PtPdSi2 (Cc)

The starting structure is that of PtSi (Pnma), with 1/2 of the Pt replaced by Pd in one ordered arrangement.

Method
Structure relaxed by PBE in the program VASP. Relaxed separately: the machine-learned potential MACE-MPA-0.

Computing times, on virtual CPUs of a shared server
Method | k-points | One run
PBE (VASP) | 5×5×6 | 5.2 min on 2 CPUs
r2SCAN (VASP) | 5×5×6 | 2.9 min on 8 CPUs
MACE-MPA-0 | n/a | under 1 s on 1 CPU
One run is the wall time to compute the 16-atom cell from scratch, at fixed geometry with those k-points, plus any analysis of its bands, orbitals and charges, which differs between methods.

The density of states is a broadened average over interpolated bands, and can be 20% or more from the value at the Fermi level itself. The k-mesh alone can make changes of about 3% in the density of states, so its trend here is hardly resolved.

Structure
The crystal is monoclinic (Cc). Its primitive cell in extended XYZ format, in Å:
16
Lattice="0.0031 -3.5503 -6.073 0.0031 -3.5503 6.073 -5.6398 0 0" pbc="T T T"
Si -1.817 -3.544 4.99
Si -3.826 -1.747 -1.995
Si -4.637 -3.545 -4.99
Si -1.001 -5.362 1.991
Si -1.803 -3.544 -1.004
Si -3.821 -5.362 -1.991
Si -4.622 -3.544 1.004
Si -1.006 -1.747 1.995
Pd -2.834 -5.338 0.342
Pd -5.632 -3.568 -2.646
Pd -0.014 -5.338 -0.342
Pd -2.812 -3.568 2.646
Pt -2.816 -3.537 -3.34
Pt -2.806 -1.762 0.36
Pt -5.636 -3.537 3.34
Pt -5.626 -1.762 -0.36

Stability
At 0 K, MACE-MPA-0 finds no imaginary vibration in a supercell of 32 atoms.

Properties
Formation energy (eV/atom): PBE gives −0.612, MACE-MPA-0 gives −0.627
Volume per atom (Å³): PBE gives 15.20, MACE-MPA-0 gives 14.95
Bulk modulus (GPa): MACE-MPA-0 gives 166
Density of states within 0.4 eV of E_F (states/eV per atom): PBE gives 0.26

It has no band gap in PBE.